Relaxed structures: In3GaN4

In In3GaN4, one Ga atom in 4 was replaced by Mg or Al. All runs used one cell of 32 atoms, in which the atoms and the lattice relaxed.

Mg substituting for Ga in In3GaN4 (P3m1), 1 in 4, relaxed in PBE (VASP):
{"group": "P3m1", "cell": {"a": 7.011, "c": 11.356}, "sites": [["Ga", "3d", 0.0097, 0.5049, 0.4987], ["In", "1a", 0, 0, 0.999], ["In", "1c", "2/3", "1/3", 0.263], ["In", "1c", "2/3", "1/3", 0.7377], ["In", "3d", 0.1659, 0.3318, 0.2586], ["In", "3d", 0.1679, 0.3358, 0.7386], ["In", "3d", 0.5006, 0.0013, 0.9996], ["Mg", "1a", 0, 0, 0.499], ["N", "1a", 0, 0, 0.317], ["N", "1a", 0, 0, 0.8061], ["N", "1c", "2/3", "1/3", 0.0692], ["N", "1c", "2/3", "1/3", 0.5447], ["N", "3d", 0.0017, 0.5008, 0.3246], ["N", "3d", 0.167, 0.3341, 0.0652], ["N", "3d", 0.1733, 0.3467, 0.5476], ["N", "3d", 0.5007, 0.0014, 0.8084]]}

Al substituting for Ga in In3GaN4 (P3m1), 1 in 4, relaxed in PBE (VASP):
{"group": "P3m1", "cell": {"a": 6.971, "c": 11.356}, "sites": [["Al", "1a", 0, 0, 0.4961], ["Ga", "3d", 0.5004, 0.0008, 0.4964], ["In", "1a", 0, 0, 0.9994], ["In", "1c", "2/3", "1/3", 0.2583], ["In", "1c", "2/3", "1/3", 0.7403], ["In", "3d", 0.0006, 0.5003, 0.9994], ["In", "3d", 0.1658, 0.3317, 0.2597], ["In", "3d", 0.1663, 0.3326, 0.7388], ["N", "1a", 0, 0, 0.3297], ["N", "1a", 0, 0, 0.808], ["N", "1c", "2/3", "1/3", 0.0664], ["N", "1c", "2/3", "1/3", 0.5466], ["N", "3d", 0.0009, 0.5004, 0.8073], ["N", "3d", 0.162, 0.3241, 0.5444], ["N", "3d", 0.1665, 0.333, 0.0677], ["N", "3d", 0.5, 0, 0.3248]]}
